Relaxed structures: GaB2N2P

Biaxial strain was applied to GaB2N2P in the (001) plane. Positive strain is tensile. Indices refer to the conventional cell of the ordered crystal (I-4m2). The atoms and the rest of the lattice relaxed, so that the only stress is the imposed one.

GaB2N2P (I-4m2), +1.2% biaxial strain in the (001) plane, relaxed in LDA (VASP):
{"group": "I-4m2", "cell": {"a": 2.991, "c": 12.751}, "sites": [["B", "4e", 0, 0, 0.3425], ["Ga", "2a", 0, 0, 0], ["N", "4f", 0, 0.5, 0.0934], ["P", "2d", 0, 0.5, 0.75]]}

GaB2N2P (I-4m2), +2.4% biaxial strain in the (001) plane, relaxed in LDA (VASP):
{"group": "I-4m2", "cell": {"a": 3.026, "c": 12.647}, "sites": [["B", "4e", 0, 0, 0.3425], ["Ga", "2a", 0, 0, 0], ["N", "4f", 0, 0.5, 0.093], ["P", "2d", 0, 0.5, 0.75]]}

GaB2N2P (I-4m2), +2.4% biaxial strain in the (001) plane, relaxed in r2SCAN (VASP):
{"group": "I-4m2", "cell": {"a": 3.062, "c": 12.745}, "sites": [["B", "4e", 0, 0, 0.3412], ["Ga", "2a", 0, 0, 0], ["N", "4f", 0, 0.5, 0.0927], ["P", "2d", 0, 0.5, 0.75]]}

GaB2N2P (I-4m2), +3.6% biaxial strain in the (001) plane, relaxed in PBEsol (Quantum ESPRESSO):
{"group": "I-4m2", "cell": {"a": 3.082, "c": 12.631}, "sites": [["B", "4e", 0, 0, 0.3419], ["Ga", "2a", 0, 0, 0], ["N", "4f", 0, 0.5, 0.0928], ["P", "2d", 0, 0.5, 0.75]]}

GaB2N2P (I-4m2), +3.6% biaxial strain in the (001) plane, relaxed in LDA (VASP):
{"group": "I-4m2", "cell": {"a": 3.061, "c": 12.542}, "sites": [["B", "4e", 0, 0, 0.3424], ["Ga", "2a", 0, 0, 0], ["N", "4f", 0, 0.5, 0.0926], ["P", "2d", 0, 0.5, 0.75]]}

GaB2N2P (I-4m2), +3.6% biaxial strain in the (001) plane, relaxed in r2SCAN (VASP):
{"group": "I-4m2", "cell": {"a": 3.098, "c": 12.643}, "sites": [["B", "4e", 0, 0, 0.3411], ["Ga", "2a", 0, 0, 0], ["N", "4f", 0, 0.5, 0.0923], ["P", "2d", 0, 0.5, 0.75]]}

GaB2N2P (I-4m2), +3.6% biaxial strain in the (001) plane, other dimensions held, relaxed in PBEsol (Quantum ESPRESSO):
{"group": "I-4m2", "cell": {"a": 3.082, "c": 12.94}, "sites": [["B", "4e", 0, 0, 0.3416], ["Ga", "2a", 0, 0, 0], ["N", "4f", 0, 0.5, 0.093], ["P", "2d", 0, 0.5, 0.75]]}

GaB2N2P (I-4m2), +3.6% biaxial strain in the (001) plane, other dimensions held, relaxed in LDA (VASP):
{"group": "I-4m2", "cell": {"a": 3.061, "c": 12.854}, "sites": [["B", "4e", 0, 0, 0.342], ["Ga", "2a", 0, 0, 0], ["N", "4f", 0, 0.5, 0.0927], ["P", "2d", 0, 0.5, 0.75]]}

GaB2N2P (I-4m2), +3.6% biaxial strain in the (001) plane, other dimensions held, relaxed in r2SCAN (VASP):
{"group": "I-4m2", "cell": {"a": 3.098, "c": 12.941}, "sites": [["B", "4e", 0, 0, 0.3408], ["Ga", "2a", 0, 0, 0], ["N", "4f", 0, 0.5, 0.0924], ["P", "2d", 0, 0.5, 0.75]]}
